Relaxed structures: UBi2O6

Films of UBi2O6 with (11-20) faces were cut to different thicknesses. Each has the bulk's composition, and bare surfaces. The in-plane lattice was held at the bulk's, and all atoms relaxed.

UBi2O6 (P-3m1), relaxed in PBEsol+U:
{"group": "P-3m1", "cell": {"a": 3.875, "c": 9.555}, "sites": [["Bi", "2d", "1/3", "2/3", 0.6577], ["O", "2c", 0, 0, 0.2118], ["O", "2d", "1/3", "2/3", 0.0449], ["O", "2d", "1/3", "2/3", 0.4194], ["U", "1a", 0, 0, 0]]}

The (11-20) surface of UBi2O6 (P-3m1), 3.9 Å film, relaxed in HSE06:
18
Lattice="9.5431 0 0 0 6.6961 0 0 0 14.9277" pbc="T T F"
O 0.132 1.49 6.241
O 9.411 5.206 6.241
Bi 3.358 1.114 6.574
Bi 6.185 5.582 6.574
O 5.565 1.04 6.67
O 3.978 5.656 6.67
O 7.559 3.259 7.014
O 1.984 3.437 7.014
U 0 3.348 7.2
U 0 0 7.728
O 1.984 0.089 7.913
O 7.559 6.607 7.913
O 3.978 2.308 8.258
O 5.565 4.388 8.258
Bi 6.185 2.234 8.353
Bi 3.358 4.463 8.353
O 9.411 1.858 8.687
O 0.132 4.838 8.687

The (11-20) surface of UBi2O6 (P-3m1), 3.9 Å film, relaxed in PBEsol:
18
Lattice="9.6061 0 0 0 6.6778 0 0 0 14.9277" pbc="T T F"
O 0.135 1.467 6.242
O 9.472 5.211 6.242
Bi 3.372 1.12 6.585
O 5.599 1.053 6.632
O 4.007 5.625 6.632
Bi 6.234 5.558 6.585
O 7.594 3.278 6.987
O 2.012 3.4 6.987
U 0 3.339 7.173
U 0 0 7.754
O 2.012 0.061 7.94
O 7.594 6.617 7.94
Bi 6.234 2.219 8.343
O 4.007 2.286 8.295
O 5.599 4.392 8.295
Bi 3.372 4.459 8.343
O 9.472 1.872 8.686
O 0.135 4.806 8.686

The (11-20) surface of UBi2O6 (P-3m1), 3.9 Å film, relaxed in r2SCAN:
18
Lattice="9.5812 0 0 0 6.7226 0 0 0 14.9277" pbc="T T F"
O 0.145 1.48 6.237
O 9.436 5.243 6.237
Bi 3.369 1.121 6.574
Bi 6.212 5.601 6.574
O 5.588 1.047 6.661
O 3.994 5.675 6.661
O 7.572 3.271 6.987
O 2.009 3.452 6.987
U 0 3.361 7.174
U 0 0 7.754
O 2.009 0.091 7.941
O 7.572 6.632 7.941
O 3.994 2.314 8.267
O 5.588 4.408 8.267
Bi 6.212 2.24 8.353
Bi 3.369 4.482 8.353
O 9.436 1.881 8.691
O 0.145 4.841 8.691

The (11-20) surface of UBi2O6 (P-3m1), 3.9 Å film, relaxed in PBEsol+U:
18
Lattice="9.5539 0 0 0 6.7112 0 0 0 14.9277" pbc="T T F"
O 0.124 1.481 6.228
O 9.429 5.23 6.228
Bi 3.356 1.13 6.577
O 5.572 1.053 6.636
Bi 6.198 5.581 6.577
O 3.982 5.658 6.636
O 7.544 3.292 6.994
O 2.01 3.419 6.994
U 0 3.356 7.201
U 0 0 7.726
O 2.01 0.064 7.934
O 7.544 6.647 7.934
O 3.982 2.302 8.292
O 5.572 4.409 8.292
Bi 6.198 2.225 8.351
Bi 3.356 4.486 8.351
O 9.429 1.875 8.7
O 0.124 4.837 8.7

The (11-20) surface of UBi2O6 (P-3m1), 5.8 Å film, relaxed in HSE06:
27
Lattice="9.5431 0 0 0 6.6961 0 0 0 16.8555" pbc="T T F"
O 1.519 2.912 5.697
O 8.024 3.784 5.697
O 5.558 1.048 6.63
Bi 3.364 1.061 6.639
O 3.985 5.648 6.63
Bi 6.179 5.635 6.639
U 0 3.348 6.68
O 8.895 1.196 7.013
O 0.648 5.5 7.013
U 0 0 8.428
O 2.417 0.229 8.428
Bi 6.309 2.042 8.428
O 4.042 2.223 8.428
O 1.137 2.79 8.428
O 8.406 3.906 8.428
O 5.501 4.473 8.428
Bi 3.234 4.654 8.428
O 7.126 6.467 8.428
O 8.895 1.196 9.843
O 0.648 5.5 9.843
O 5.558 1.048 10.226
Bi 3.364 1.061 10.217
U 0 3.348 10.175
O 3.985 5.648 10.226
Bi 6.179 5.635 10.217
O 1.519 2.912 11.159
O 8.024 3.784 11.159

The (11-20) surface of UBi2O6 (P-3m1), 5.8 Å film, relaxed in PBEsol:
27
Lattice="9.6061 0 0 0 6.6778 0 0 0 16.8555" pbc="T T F"
O 1.574 2.853 5.733
O 8.033 3.824 5.733
Bi 3.375 1.066 6.634
O 5.597 1.069 6.629
O 4.009 5.609 6.629
Bi 6.231 5.611 6.634
U 0 3.339 6.679
O 8.94 1.218 6.991
O 0.666 5.46 6.991
U 0 0 8.428
O 2.375 0.235 8.428
Bi 6.372 2.066 8.428
O 4.043 2.251 8.428
O 1.125 2.749 8.428
O 8.481 3.929 8.428
O 5.563 4.427 8.428
Bi 3.234 4.611 8.428
O 7.231 6.443 8.428
O 8.94 1.218 9.864
O 0.666 5.46 9.864
Bi 3.375 1.066 10.221
O 5.597 1.069 10.227
U 0 3.339 10.177
O 4.009 5.609 10.227
Bi 6.231 5.611 10.221
O 1.574 2.853 11.123
O 8.033 3.824 11.123

The (11-20) surface of UBi2O6 (P-3m1), 5.8 Å film, relaxed in r2SCAN:
27
Lattice="9.5812 0 0 0 6.7226 0 0 0 16.8555" pbc="T T F"
O 1.575 2.928 5.724
O 8.007 3.795 5.724
Bi 3.367 1.062 6.633
O 5.574 1.064 6.635
O 4.007 5.658 6.635
Bi 6.214 5.661 6.633
U 0 3.361 6.668
O 8.921 1.209 6.988
O 0.66 5.514 6.988
U 0 0 8.428
O 2.409 0.226 8.428
Bi 6.337 2.074 8.428
O 4.039 2.249 8.428
O 1.123 2.756 8.428
O 8.459 3.967 8.428
O 5.542 4.473 8.428
Bi 3.244 4.648 8.428
O 7.173 6.497 8.428
O 8.921 1.209 9.867
O 0.66 5.514 9.867
Bi 3.367 1.062 10.222
O 5.574 1.064 10.22
U 0 3.361 10.187
O 4.007 5.658 10.22
Bi 6.214 5.661 10.222
O 1.575 2.928 11.131
O 8.007 3.795 11.131

The (11-20) surface of UBi2O6 (P-3m1), 5.8 Å film, relaxed in PBEsol+U:
27
Lattice="9.5539 0 0 0 6.7112 0 0 0 16.8555" pbc="T T F"
O 1.538 2.85 5.677
O 8.016 3.861 5.677
Bi 3.36 1.079 6.63
O 5.578 1.061 6.622
Bi 6.194 5.633 6.63
O 3.976 5.65 6.622
U 0 3.356 6.675
O 8.883 1.227 7.002
O 0.671 5.484 7.002
U 0 0 8.428
O 2.367 0.256 8.428
Bi 6.339 2.064 8.428
O 4.029 2.263 8.428
O 1.153 2.807 8.428
O 8.401 3.904 8.428
O 5.525 4.448 8.428
Bi 3.215 4.647 8.428
O 7.187 6.455 8.428
O 8.883 1.227 9.854
O 0.671 5.484 9.854
Bi 3.36 1.079 10.225
O 5.578 1.061 10.233
U 0 3.356 10.181
Bi 6.194 5.633 10.225
O 3.976 5.65 10.233
O 1.538 2.85 11.179
O 8.016 3.861 11.179

The (11-20) surface of UBi2O6 (P-3m1), 7.7 Å film, relaxed in PBEsol+U:
36
Lattice="9.5539 0 0 0 6.7112 0 0 0 18.7832" pbc="T T F"
O 1.844 3.235 6.464
O 7.71 3.476 6.464
Bi 3.34 1.005 6.595
O 5.535 1.082 6.562
O 4.019 5.629 6.562
Bi 6.214 5.707 6.595
O 9.204 1.23 6.722
O 0.35 5.481 6.722
U 0 3.356 6.796
O 2.238 0.086 8.234
O 7.316 6.625 8.234
U 0 0 8.35
Bi 6.289 2.129 8.406
O 4.009 2.192 8.396
O 5.545 4.52 8.396
Bi 3.264 4.582 8.406
O 0.728 2.343 8.714
O 8.826 4.368 8.714
O 8.826 1.013 10.069
O 0.728 5.699 10.069
Bi 3.264 1.227 10.377
O 5.545 1.164 10.387
U 0 3.356 10.433
O 4.009 5.547 10.387
Bi 6.289 5.485 10.377
O 7.316 3.27 10.549
O 2.238 3.441 10.549
U 0 0 11.987
O 0.35 2.125 12.061
O 9.204 4.586 12.061
O 4.019 2.274 12.222
Bi 6.214 2.351 12.188
Bi 3.34 4.36 12.188
O 5.535 4.438 12.222
O 7.71 0.121 12.319
O 1.844 6.59 12.319
